Relaxed structures: Zr4NiGe

In Zr4NiGe, every Ge atom was replaced by Si, Ga or Sn. Each began in the structure of Zr4NiGe, and the atoms and the lattice relaxed within its symmetry.

Zr4NiGe (I422), relaxed in vdW-DF3-opt2 (Quantum ESPRESSO):
{"group": "I422", "cell": {"a": 6.517, "c": 5.327}, "sites": [["Ge", "2b", 0, 0, 0.5], ["Ni", "2a", 0, 0, 0], ["Zr", "8j", 0.1582, 0.3418, 0.75]]}

Zr4NiGe (I422), relaxed in r2SCAN+rVV10 (our DFT code):
{"group": "I422", "cell": {"a": 6.536, "c": 5.358}, "sites": [["Ge", "2b", 0, 0, 0.5], ["Ni", "2a", 0, 0, 0], ["Zr", "8j", 0.1587, 0.3413, 0.75]]}

Zr4NiSi (I422), relaxed in PBEsol (our DFT code):
{"group": "I422", "cell": {"a": 6.55, "c": 5.101}, "sites": [["Ni", "2a", 0, 0, 0], ["Si", "2b", 0, 0, 0.5], ["Zr", "8j", 0.1588, 0.3412, 0.75]]}

Zr4NiSi (I422), relaxed in vdW-DF3-opt2 (Quantum ESPRESSO):
{"group": "I422", "cell": {"a": 6.526, "c": 5.222}, "sites": [["Ni", "2a", 0, 0, 0], ["Si", "2b", 0, 0, 0.5], ["Zr", "8j", 0.1587, 0.3413, 0.75]]}

Zr4NiSi (I422), relaxed in r2SCAN+rVV10 (our DFT code):
{"group": "I422", "cell": {"a": 6.514, "c": 5.298}, "sites": [["Ni", "2a", 0, 0, 0], ["Si", "2b", 0, 0, 0.5], ["Zr", "8j", 0.1597, 0.3403, 0.75]]}

Zr4NiGa (I422), relaxed in vdW-DF3-opt2 (Quantum ESPRESSO):
{"group": "I422", "cell": {"a": 6.685, "c": 5.076}, "sites": [["Ga", "2b", 0, 0, 0.5], ["Ni", "2a", 0, 0, 0], ["Zr", "8j", 0.1574, 0.3426, 0.75]]}

Zr4NiSn (I422), relaxed in PBEsol (our DFT code):
{"group": "I422", "cell": {"a": 6.835, "c": 5.155}, "sites": [["Ni", "2a", 0, 0, 0], ["Sn", "2b", 0, 0, 0.5], ["Zr", "8j", 0.1532, 0.3468, 0.75]]}

Zr4NiSn (I422), relaxed in vdW-DF3-opt2 (Quantum ESPRESSO):
{"group": "I422", "cell": {"a": 6.851, "c": 5.203}, "sites": [["Ni", "2a", 0, 0, 0], ["Sn", "2b", 0, 0, 0.5], ["Zr", "8j", 0.1529, 0.3471, 0.75]]}

Zr4NiSn (I422), relaxed in r2SCAN+rVV10 (our DFT code):
{"group": "I422", "cell": {"a": 6.884, "c": 5.202}, "sites": [["Ni", "2a", 0, 0, 0], ["Sn", "2b", 0, 0, 0.5], ["Zr", "8j", 0.1533, 0.3467, 0.75]]}

Zr4NiSn (I422), held on the lattice of Zr4NiGe, relaxed in r2SCAN (our DFT code):
{"group": "I422", "cell": {"a": 6.543, "c": 5.398}, "sites": [["Ni", "2a", 0, 0, 0], ["Sn", "2b", 0, 0, 0.5], ["Zr", "8j", 0.1533, 0.3467, 0.75]]}

Zr4NiSn (I422), held on the lattice of Zr4NiGe, relaxed in PBEsol (our DFT code):
{"group": "I422", "cell": {"a": 6.515, "c": 5.259}, "sites": [["Ni", "2a", 0, 0, 0], ["Sn", "2b", 0, 0, 0.5], ["Zr", "8j", 0.1525, 0.3475, 0.75]]}

Zr4NiSn (I422), held on the lattice of Zr4NiGe, relaxed in vdW-DF3-opt2 (Quantum ESPRESSO):
{"group": "I422", "cell": {"a": 6.517, "c": 5.328}, "sites": [["Ni", "2a", 0, 0, 0], ["Sn", "2b", 0, 0, 0.5], ["Zr", "8j", 0.1524, 0.3476, 0.75]]}

Zr4NiSn (I422), held on the lattice of Zr4NiGe, relaxed in r2SCAN+rVV10 (our DFT code):
{"group": "I422", "cell": {"a": 6.535, "c": 5.359}, "sites": [["Ni", "2a", 0, 0, 0], ["Sn", "2b", 0, 0, 0.5], ["Zr", "8j", 0.1531, 0.3469, 0.75]]}
